Relaxed structures: Y

In pure Y, every Y atom was replaced by La or Hf. Each began in the structure of Y, and the atoms and the lattice relaxed within its symmetry.

Y (P63/mmc), relaxed in AM05 (VASP):
{"group": "P6_3/mmc", "cell": {"a": 3.609, "c": 5.587}, "sites": [["Y", "2c", "1/3", "2/3", 0.25]]}

La (P63/mmc), relaxed in AM05 (VASP):
{"group": "P6_3/mmc", "cell": {"a": 3.69, "c": 5.951}, "sites": [["La", "2c", "1/3", "2/3", 0.25]]}
